Crystal record: PtCoNi4 (Pmmm)

PtCoNi4 was derived from MnCoNi4 (Pmmm) by replacing Mn by Pt.

PBEsol: plane-wave DFT (VASP), gave the structure
MACE-MPA-0: machine-learned potential, relaxed for itself
r2SCAN: meta-GGA DFT (VASP), relaxed for itself
SCAN+rVV10: meta-GGA DFT (VASP), at the PBEsol geometry

Computing times, on virtual CPUs of a shared Intel Xeon server
Method | k-points | One run
PBEsol (VASP) | 14×10×5 | not given
r2SCAN (VASP) | 14×10×5 | not given
SCAN+rVV10 (VASP) | 14×10×5 | not given
MACE-MPA-0 | n/a | under 1 s on 1 CPU
PBEsol+DMFT (w2dynamics) | 16×12×6 | 12 min on 16 CPUs
One run is the wall time to compute the 6-atom cell from scratch, at fixed geometry with those k-points, plus any analysis of its bands, orbitals and charges, which differs between methods. DMFT's k-points and times are for primitive cells, which can have fewer atoms, and one run covers its bands and all the iterations of its loop.

SCAN+rVV10 is the meta-GGA SCAN with nonlocal correlation for dispersion forces. The density of states is a broadened average over interpolated bands, and can be 20% or more from the value at the Fermi level itself. Bulk PtCoNi4 was computed with parallel spins. At its relaxed geometry under PBEsol, the lower of two antiparallel starts ends about 15 meV per magnetic atom higher, and no other order was tried.

data_PtCoNi4
_symmetry_space_group_name_H-M 'Pmmm'
_symmetry_Int_Tables_number 47
_cell_length_a 2.556
_cell_length_b 3.493
_cell_length_c 7.579
_cell_angle_alpha 90
_cell_angle_beta 90
_cell_angle_gamma 90
loop_
_atom_site_label
_atom_site_fract_x
_atom_site_fract_y
_atom_site_fract_z
Pt1 0 0 0
Co1 0.5 0.5 0.5
Ni1 0 0 0.3426
Ni2 0.5 0.5 0.1817

Formation energy (eV/atom): PBEsol gives −0.023, MACE-MPA-0 gives −0.030, r2SCAN gives −0.043
Spin moment per atom (μB): PBEsol gives 0.78, r2SCAN gives 0.87, SCAN+rVV10 gives 0.88
Volume per atom (Å³): PBEsol gives 11.28, MACE-MPA-0 gives 11.88, r2SCAN gives 11.50
Bulk modulus (GPa): MACE-MPA-0 gives 218
Density of states at E_F (states/eV per atom): PBEsol gives 1.26, r2SCAN gives 0.97, SCAN+rVV10 gives 0.88

It has no band gap in PBEsol, and the states at the Fermi level are mainly Ni d. Dynamical mean-field theory (PBEsol+DMFT in w2dynamics; U = 7.3 eV and J = 0.88 eV on Co d; U = 8.5 eV and J = 0.93 eV on Ni d) describes the paramagnet at 600 K. Such results depend on U and J. The paramagnet is a metal whose quasiparticles are damped, so its mass enhancement is rough. It has a mass enhancement of 2.6 and unscreened d moments of up to 1.4 μB.

At 0 K, MACE-MPA-0 finds no imaginary vibration in a supercell of 48 atoms.